Relaxed structures: Se

In pure Se, one Se atom in 27 was replaced by P, As or I. All runs used one cell of 27 atoms, in which the atoms and the lattice relaxed.

P substituting for Se in Se (P3221), 1 in 27, relaxed in r2SCAN+D3(BJ) (VASP):
27
Lattice="-6.3013 4.9518 -3.6381 6.4483 5.0556 -3.7374 0.0125 -5.0556 -7.4531" pbc="T T T"
Se -1.814 1.616 -11.951
Se 2.493 1.618 -12.016
Se -3.583 0.307 -11.194
Se 1.041 -0.051 -11.133
Se 1.308 5.039 -11.095
Se -1.561 3.316 -10.313
Se 2.683 3.261 -10.301
P 0.648 -3.382 -8.52
Se 4.861 1.674 -8.384
Se 0.539 1.629 -8.289
Se 0.637 6.67 -8.232
Se -3.56 1.626 -8.05
Se 3.327 0.071 -7.549
Se -0.809 -0.121 -7.372
Se -0.863 4.997 -7.425
Se 3.441 4.983 -7.426
Se 0.735 -1.844 -6.775
Se 0.59 3.302 -6.585
Se 4.904 3.277 -6.639
Se 0.518 8.42 -6.607
Se -3.599 3.295 -6.352
Se 2.645 1.674 -4.546
Se -1.463 1.628 -4.288
Se 5.529 5.192 -4.007
Se 1.22 -0.046 -3.731
Se 2.652 3.393 -2.905
Se -1.234 2.937 -2.377

P substituting for Se in Se (P3221), 1 in 27, relaxed in PBE+D3(BJ) (GPAW) (doubtful: it relaxed to a cell whose proportions differ from the given one's by over 8%):
27
Lattice="-5.9523 5.0426 -3.4366 6.0607 5.1448 -3.4824 -0.0145 -5.1448 -6.9899" pbc="T T T"
Se 2.445 1.65 -11.337
Se -1.579 1.686 -11.302
Se -3.296 0.227 -10.532
Se 0.906 -0.044 -10.444
Se 1.09 5.104 -10.427
Se 2.56 3.346 -9.578
Se -1.428 3.384 -9.547
P 0.58 -3.441 -7.988
Se 4.558 1.704 -7.863
Se 0.532 1.659 -7.842
Se 0.6 6.791 -7.803
Se -3.39 1.655 -7.725
Se -0.959 -0.086 -6.992
Se 3.004 0.028 -7.009
Se 3.057 5.066 -6.957
Se -0.945 5.09 -6.949
Se 0.585 -1.848 -6.225
Se 0.566 3.36 -6.077
Se 4.595 3.379 -6.09
Se 0.609 8.536 -6.086
Se -3.394 3.349 -5.945
Se 2.517 1.704 -4.328
Se -1.408 1.619 -4.222
Se 5.126 5.255 -3.604
Se 1.015 -0.023 -3.498
Se 2.549 3.43 -2.612
Se -1.216 3.078 -2.35

P substituting for Se in Se (P3221), 1 in 27, relaxed in LDA (CP2K) (doubtful: it relaxed to a cell whose proportions differ from the given one's by over 8%):
27
Lattice="-5.8437 5.0151 -3.3739 5.9393 5.1125 -3.4059 -0.02 -5.1125 -6.8465" pbc="T T T"
Se -1.521 1.669 -11.116
Se 2.446 1.65 -11.141
Se -3.229 0.178 -10.32
Se 0.871 -0.041 -10.233
Se 1.01 5.064 -10.219
Se 2.527 3.338 -9.344
Se -1.396 3.356 -9.32
P 0.558 -3.419 -7.818
Se 0.535 1.648 -7.713
Se 4.478 1.693 -7.726
Se 0.594 6.754 -7.678
Se -3.332 1.639 -7.642
Se -1.007 -0.068 -6.857
Se 2.897 0.016 -6.856
Se 2.951 5.046 -6.81
Se -0.978 5.057 -6.811
Se 0.562 -1.828 -6.044
Se 0.57 3.344 -5.918
Se 4.514 3.37 -5.922
Se 0.624 8.47 -5.916
Se -3.331 3.331 -5.824
Se 2.48 1.693 -4.266
Se -1.37 1.62 -4.194
Se 4.979 5.214 -3.494
Se 0.938 -0.01 -3.42
Se 2.519 3.397 -2.508
Se -1.205 3.112 -2.317

As substituting for Se in Se (P3221), 1 in 27, relaxed in r2SCAN+D3(BJ) (VASP):
27
Lattice="-6.2943 4.9828 -3.634 6.4336 5.0852 -3.7224 0.0068 -5.0852 -7.4329" pbc="T T T"
Se 2.576 1.621 -11.965
Se -1.757 1.654 -11.922
Se -3.466 0.264 -11.181
Se 1.073 -0.028 -11.107
Se 1.288 5.047 -11.1
Se -1.568 3.349 -10.261
Se 2.704 3.303 -10.283
As 0.648 -3.402 -8.51
Se 0.545 1.672 -8.269
Se 4.831 1.684 -8.334
Se 0.624 6.679 -8.224
Se -3.625 1.644 -8.108
Se 3.303 0.068 -7.492
Se -0.856 -0.065 -7.416
Se -0.879 5.024 -7.387
Se 3.405 5.001 -7.389
Se 0.635 -1.76 -6.672
Se 4.867 3.299 -6.589
Se 0.586 8.415 -6.584
Se 0.572 3.326 -6.549
Se -3.616 3.293 -6.378
Se 2.63 1.684 -4.521
Se -1.495 1.611 -4.334
Se 5.49 5.127 -3.869
Se 1.197 -0.038 -3.704
Se 2.639 3.406 -2.872
Se -1.283 3.001 -2.484

As substituting for Se in Se (P3221), 1 in 27, relaxed in PBE+D3(BJ) (GPAW):
27
Lattice="-5.9711 5.0558 -3.4474 6.0714 5.1661 -3.4673 -0.033 -5.1661 -6.9917" pbc="T T T"
Se -1.575 1.681 -11.304
Se 2.486 1.651 -11.322
Se -3.253 0.173 -10.528
Se 0.917 -0.033 -10.444
Se 1.074 5.109 -10.439
Se 2.562 3.367 -9.58
Se -1.455 3.389 -9.549
As 0.572 -3.456 -8.006
Se 4.557 1.71 -7.859
Se -3.451 1.658 -7.777
Se 0.523 1.677 -7.835
Se 0.582 6.798 -7.8
Se -0.982 -0.062 -7.001
Se 3 0.029 -6.992
Se -0.96 5.1 -6.944
Se 3.056 5.086 -6.944
Se 0.542 -1.776 -6.14
Se 0.552 3.375 -6.071
Se 4.585 3.391 -6.077
Se 0.612 8.537 -6.08
Se -3.427 3.342 -5.979
Se -1.436 1.628 -4.251
Se 2.518 1.71 -4.327
Se 1.011 -0.014 -3.482
Se 5.077 5.195 -3.522
Se 2.54 3.434 -2.599
Se -1.269 3.136 -2.409

As substituting for Se in Se (P3221), 1 in 27, relaxed in LDA (CP2K) (doubtful: it relaxed to a cell whose proportions differ from the given one's by over 8%):
27
Lattice="-5.8617 5.027 -3.3843 5.9514 5.1318 -3.395 -0.0356 -5.1318 -6.8515" pbc="T T T"
Se -1.519 1.662 -11.119
Se 2.47 1.651 -11.13
Se -3.198 0.134 -10.317
Se 0.875 -0.035 -10.236
Se 0.999 5.071 -10.23
Se -1.416 3.359 -9.326
Se 2.526 3.354 -9.349
As 0.563 -3.433 -7.856
Se -3.381 1.642 -7.677
Se 0.53 1.66 -7.709
Se 4.481 1.699 -7.729
Se 0.577 6.765 -7.682
Se -1.012 -0.057 -6.855
Se 2.899 0.017 -6.843
Se -0.987 5.067 -6.814
Se 2.951 5.066 -6.805
Se 0.54 -1.768 -5.972
Se 0.561 3.358 -5.92
Se 4.504 3.381 -5.916
Se 0.609 8.482 -5.919
Se -3.358 3.328 -5.849
Se 2.485 1.699 -4.272
Se -1.396 1.631 -4.218
Se 0.94 -0.004 -3.411
Se 4.93 5.166 -3.438
Se 2.512 3.402 -2.503
Se -1.251 3.159 -2.362

I substituting for Se in Se (P3221), 1 in 27, relaxed in r2SCAN+D3(BJ) (VASP):
27
Lattice="-6.4107 5.0852 -3.7012 6.4659 5.1638 -3.674 -0.0512 -5.1638 -7.4367" pbc="T T T"
Se -1.677 1.614 -11.959
Se 2.676 1.777 -11.988
Se 1.279 0.079 -11.134
Se 1.172 5.068 -11.13
Se -1.652 3.343 -10.288
Se 2.666 3.442 -10.268
I 0.555 -3.451 -8.459
Se -3.809 1.57 -8.325
Se 0.551 1.729 -8.153
Se 4.777 1.713 -8.246
Se 0.398 6.781 -8.241
Se 3.33 0.005 -7.371
Se -1.008 5.06 -7.4
Se 3.348 5.167 -7.401
Se -0.851 0.039 -7.231
Se -3.85 3.268 -6.688
Se 4.742 3.42 -6.555
Se 0.3 8.472 -6.566
Se 0.526 3.45 -6.515
Se 0.581 -1.507 -6.192
Se -1.657 1.733 -4.541
Se 2.617 1.713 -4.505
Se 1.091 -0.136 -3.968
Se -3.105 5.075 -3.72
Se 5.095 4.932 -3.585
Se -1.613 3.435 -2.859
Se 2.915 3.561 -2.915

I substituting for Se in Se (P3221), 1 in 27, relaxed in PBE+D3(BJ) (GPAW):
27
Lattice="-6.0639 5.1708 -3.501 6.113 5.2541 -3.4651 -0.0556 -5.2541 -7.0266" pbc="T T T"
Se -1.52 1.666 -11.378
Se 2.524 1.782 -11.385
Se 1.014 0.083 -10.534
Se 1.025 5.174 -10.5
Se -1.526 3.424 -9.642
Se 2.54 3.481 -9.625
I 0.548 -3.512 -8.046
Se -3.556 1.619 -7.901
Se 4.549 1.742 -7.851
Se 0.528 1.754 -7.802
Se 0.453 6.901 -7.846
Se 3.054 0.01 -6.958
Se -1.033 5.172 -6.986
Se 3.073 5.231 -6.987
Se -0.93 0.021 -6.899
Se -3.538 3.318 -6.168
Se 0.526 3.483 -6.086
Se 4.522 3.474 -6.11
Se 0.4 8.634 -6.132
Se 0.556 -1.558 -5.824
Se -1.54 1.735 -4.395
Se 2.52 1.742 -4.338
Se 0.997 -0.149 -3.684
Se -2.988 5.172 -3.523
Se 4.789 5.042 -3.38
Se -1.495 3.483 -2.661
Se 2.715 3.633 -2.692

I substituting for Se in Se (P3221), 1 in 27, relaxed in LDA (CP2K) (doubtful: it relaxed to a cell whose proportions differ from the given one's by over 8%):
27
Lattice="-5.9504 5.1357 -3.4355 5.9957 5.2095 -3.4075 -0.0469 -5.2095 -6.8962" pbc="T T T"
Se -1.451 1.66 -11.196
Se 2.487 1.756 -11.207
Se 0.934 0.065 -10.349
Se 0.973 5.145 -10.3
Se -1.468 3.412 -9.425
Se 2.504 3.447 -9.417
I 0.561 -3.481 -7.926
Se -3.464 1.626 -7.773
Se 0.528 1.736 -7.707
Se 4.483 1.728 -7.741
Se 0.48 6.857 -7.734
Se -1.045 5.142 -6.864
Se 2.966 5.18 -6.865
Se -0.964 0.021 -6.785
Se 2.961 0.006 -6.837
Se -3.43 3.318 -5.999
Se 0.537 3.45 -5.951
Se 4.461 3.451 -5.971
Se 0.428 8.572 -5.981
Se 0.557 -1.547 -5.696
Se -1.504 1.723 -4.358
Se 2.519 1.728 -4.339
Se 0.958 -0.131 -3.603
Se -2.961 5.137 -3.444
Se 4.675 5.004 -3.319
Se -1.467 3.455 -2.581
Se 2.662 3.588 -2.619
